Relaxed structures: GeSi11

In GeSi11, one Si atom in 33 (site 3 of 11) was replaced by Mg, P or Ga. All runs used one cell of 36 atoms, in which the atoms and the lattice relaxed.

GeSi11 (Cm), relaxed in PBEsol (VASP):
{"group": "Cm", "cell": {"a": 14.315, "b": 3.842, "c": 9.189, "beta": 105.91}, "sites": [["Ge", "2a", 0.2564, 0.5, 0.5765], ["Si", "2a", 0.0342, 0, 0.6323], ["Si", "2a", 0.0765, 0.5, 0.0906], ["Si", "2a", 0.0899, 0, 0.2427], ["Si", "2a", 0.1304, 0.5, 0.7032], ["Si", "2a", 0.2012, 0.5, 0.9662], ["Si", "2a", 0.2431, 0, 0.4194], ["Si", "2a", 0.2988, 0, 0.034], ["Si", "2a", 0.3686, 0, 0.2975], ["Si", "2a", 0.4114, 0.5, 0.7591], ["Si", "2a", 0.424, 0, 0.9105], ["Si", "2a", 0.4656, 0.5, 0.368]]}

Mg substituting for Si (site 3 of 11) in GeSi11 (Cm), 1 in 33, relaxed in PBEsol (VASP):
36
Lattice="-2.5702 0 8.8885 -7.2085 -5.7744 0.016 7.2085 -5.7744 -0.016" pbc="T T T"
Si 4.222 -7.699 0.289
Si -3.019 -5.755 0.335
Si 4.189 -3.869 0.319
Si 0.867 -9.638 0.774
Si 0.867 -5.761 0.774
Si 0.86 -1.925 0.81
Si 0.706 -7.699 2.092
Si -6.535 -5.77 2.177
Si 0.673 -3.854 2.161
Si -2.671 -9.626 2.655
Si -2.671 -5.773 2.655
Si -2.661 -1.925 2.65
Si -1.425 -7.699 3.028
Si 5.772 -5.771 3.26
Si -1.436 -3.854 3.276
Si 2.428 -7.699 3.719
Si -4.772 -5.808 3.74
Si 2.436 -3.816 3.724
Ge 2.269 -5.746 5.11
Ge -4.94 -3.878 5.126
Ge -5.041 -7.699 5.178
Mg -1.152 -7.699 5.577
Si -8.349 -5.768 5.642
Si -1.141 -3.856 5.626
Si 0.208 -9.767 6.272
Si 0.208 -5.631 6.272
Si 0.034 -1.925 6.252
Si -3.336 -7.699 6.829
Si 3.999 -5.755 6.756
Si -3.21 -3.869 6.772
Si -3.498 -9.62 8.13
Si -3.498 -5.779 8.13
Si -3.441 -1.925 8.093
Si -6.806 -7.699 8.61
Si 0.406 -5.777 8.583
Si -6.803 -3.847 8.599

P substituting for Si (site 3 of 11) in GeSi11 (Cm), 1 in 33, relaxed in PBEsol (VASP):
36
Lattice="-2.478 0 8.8177 -7.114 -5.7662 -0.0316 7.114 -5.7662 0.0316" pbc="T T T"
Si 4.168 -7.688 0.326
Si -2.931 -5.776 0.273
Si 4.183 -3.835 0.305
Si 0.86 -9.611 0.821
Si 0.86 -5.766 0.821
Si 0.869 -1.922 0.802
Si -6.435 -5.772 2.107
Si 0.679 -3.838 2.139
Si 0.67 -7.688 2.157
Si -2.608 -9.623 2.617
Si -2.608 -5.754 2.617
Si -2.609 -1.922 2.615
Si -1.406 -3.838 3.241
Si -1.426 -7.688 3.256
Si 5.708 -5.772 3.273
Si 2.408 -7.688 3.717
Si -4.71 -5.754 3.678
Si 2.404 -3.857 3.71
Ge -4.862 -7.688 5.042
Ge 2.206 -5.775 5.103
Ge -4.908 -3.835 5.071
Si -8.202 -5.77 5.536
P -1.072 -7.688 5.576
Si -1.089 -3.84 5.568
Si 0.086 -9.608 6.223
Si 0.086 -5.768 6.223
Si 0.134 -1.922 6.209
Si -3.127 -7.688 6.683
Si 3.959 -5.78 6.722
Si -3.155 -3.831 6.69
Si -3.301 -9.617 8.01
Si -3.301 -5.759 8.01
Si -3.33 -1.922 8.03
Si -6.63 -7.688 8.494
Si 0.471 -5.775 8.542
Si -6.643 -3.836 8.51

Ga substituting for Si (site 3 of 11) in GeSi11 (Cm), 1 in 33, relaxed in PBEsol (VASP) (doubtful):
36
Lattice="-2.5216 0 8.8523 -7.1698 -5.7551 -0.0122 7.1698 -5.7551 0.0122" pbc="T T T"
Si 4.196 -7.673 0.306
Si -2.979 -5.746 0.307
Si 4.191 -3.846 0.32
Si 0.871 -9.591 0.791
Si 0.871 -5.756 0.791
Si 0.866 -1.918 0.804
Si 0.675 -7.673 2.136
Si -6.493 -5.75 2.14
Si 0.677 -3.841 2.152
Si -2.633 -9.578 2.623
Si -2.633 -5.769 2.623
Si -2.639 -1.918 2.631
Si -1.414 -7.673 3.235
Si 5.746 -5.748 3.274
Si -1.423 -3.843 3.261
Si 2.422 -7.673 3.716
Si -4.735 -5.765 3.702
Si 2.435 -3.827 3.715
Ge -4.961 -7.673 5.12
Ge 2.232 -5.744 5.119
Ge -4.938 -3.848 5.107
Ga -1.116 -7.673 5.589
Si -8.265 -5.748 5.588
Si -1.095 -3.844 5.6
Si 0.117 -9.601 6.234
Si 0.117 -5.746 6.234
Si 0.082 -1.918 6.229
Si -3.204 -7.673 6.726
Si 3.995 -5.745 6.729
Si -3.175 -3.846 6.716
Si -3.405 -9.584 8.068
Si -3.405 -5.763 8.068
Si -3.386 -1.918 8.056
Si -6.72 -7.673 8.546
Si 0.452 -5.747 8.548
Si -6.717 -3.845 8.536
